K2BiSbO4 (C2)

The starting structure is that of KBiO2 (C2/c), with half of the Bi replaced by Sb in one ordered arrangement.

Method
Structure relaxed by r2SCAN in our DFT code. Also run on that structure: G0W0@HSE06 (VASP). Relaxed separately: PBEsol (our DFT code).

Computing times, on virtual CPUs of a shared Intel Xeon server
Method | k-points | One run
r2SCAN (our DFT code) | 5×5×6 | 2.4 min on 2 CPUs
PBEsol (our DFT code) | 5×5×6 | 4.6 min on 1 CPU
r2SCAN+D3(BJ) (our DFT code) | 5×5×6 | 98 s on 1 CPU
RS-DDH (our DFT code) | 3×3×3 | 2.4 min on 2 CPUs
HSE06 (VASP) | 3×3×3 | not given
G0W0@HSE06 (VASP) | 2×2×3 | not given
evGW0@PBEsol (VASP) | 2×2×3 | not given
One run is the wall time to compute the 8-atom cell from scratch, at fixed geometry with those k-points, plus any analysis of its bands, orbitals and charges, which differs between methods. One run of RS-DDH (our DFT code) leaves out the run for its permittivity. Semilocal runs correct the energies, forces and stresses of HSE06 (VASP) for a coarse k-mesh, and a single run's time leaves them out.

The G0W0@HSE06 gap is rough, as its basis and k-mesh aren't fully converged. Spin-orbit coupling is left out of the properties listed below, though the crystal holds Bi and Sb.

Structure
The crystal is monoclinic (C2). Its primitive cell in JSON:
{"lattice_angstrom": [[3.9447, -4.0504, 0.0374], [3.9447, 4.0504, 0.0374], [-3.3755, 0.0, 4.7007]], "species": ["O", "O", "O", "O", "K", "K", "Sb", "Bi"], "fractional": [[0.7534, 0.8761, 0.538], [0.1239, 0.2466, 0.462], [0.8682, 0.7624, 0.0197], [0.2376, 0.1318, 0.9803], [0.3741, 0.6259, 0.0], [0.6374, 0.3626, 0.5], [0.9, 0.1, 0.0], [0.1053, 0.8947, 0.5]]}

Properties
Property | Method and value
Band gap (eV) | r2SCAN gives 2.09, G0W0@HSE06 gives 3.42, PBEsol gives 1.65
Formation energy (eV/atom) | r2SCAN gives −1.574, PBEsol gives −1.479
Volume per atom (Å³) | r2SCAN gives 18.90, PBEsol gives 18.60
Mean static permittivity | r2SCAN gives 11.4, PBEsol gives 12.0
Harmonic-mean electron mass (m_e) | r2SCAN gives 0.612, PBEsol gives 0.632

In r2SCAN the gap is direct; the valence edge is mainly O p; the conduction edge is mainly Bi p and Sb p. The self-consistent evGW0@PBEsol in the program VASP gives a band gap of 3.13 eV. The cohesive energies that follow leave out zero-point motion and spin-orbit coupling. Auxiliary-field quantum Monte Carlo (AFQMC, in our DFT code with VASP) gives a cohesive energy of 3.84 ± 0.09 eV/atom at the r2SCAN geometry, while PBEsol gives 4.15, r2SCAN gives 3.79, Hartree-Fock gives 1.73 and the RPA on Hartree-Fock's orbitals gives 3.34.

Stability
At 0 K, r2SCAN finds no imaginary vibration at the zone centre.